Relaxed structures: SnGeSeTe

Films of SnGeSeTe with (11-20) faces were cut to different thicknesses. Each has the bulk's composition, and bare surfaces. The in-plane lattice was held at the bulk's, and all atoms relaxed.

The (11-20) surface of SnGeSeTe (R3m), 10.5 Å film, relaxed in r2SCAN (VASP):
20
Lattice="7.7424 0.1142 0 -2.3864 6.883 0 0 0 21.363" pbc="T T F"
Te 0.971 1.767 6.433
Sn 4.25 0.187 6.565
Ge -1.122 3.327 6.739
Se 3.929 5.484 6.702
Ge -0.029 0.093 8.38
Se 5.239 2.006 8.487
Sn 2.797 3.643 8.501
Te 0.024 5.355 8.474
Sn 4.171 0.144 10.681
Te 1.073 1.891 10.681
Ge -0.886 3.599 10.681
Se 3.754 5.301 10.681
Se 5.239 2.006 12.876
Sn 2.797 3.643 12.862
Te 0.024 5.355 12.889
Ge -0.029 0.093 12.983
Ge -1.122 3.327 14.624
Se 3.929 5.484 14.661
Sn 4.25 0.187 14.798
Te 0.971 1.767 14.93

The (11-20) surface of SnGeSeTe (R3m), 10.5 Å film, relaxed in PBEsol (GPAW):
20
Lattice="7.3505 -0.0035 0 -2.3695 6.8343 0 0 0 21.363" pbc="T T F"
Te 1.013 1.801 6.494
Sn 3.97 0.109 6.588
Ge -1.142 3.331 6.745
Se 3.7 5.356 6.685
Ge 7.257 0.083 8.464
Sn 2.565 3.55 8.516
Te -0.081 5.261 8.534
Se 4.967 1.883 8.553
Sn 3.935 0.064 10.681
Te 1.031 1.818 10.681
Ge -1.059 3.431 10.681
Se 3.681 5.315 10.681
Se 4.967 1.883 12.81
Sn 2.565 3.55 12.847
Te -0.081 5.261 12.829
Ge 7.257 0.083 12.899
Ge -1.142 3.331 14.618
Se 3.7 5.356 14.678
Sn 3.97 0.109 14.775
Te 1.013 1.801 14.869
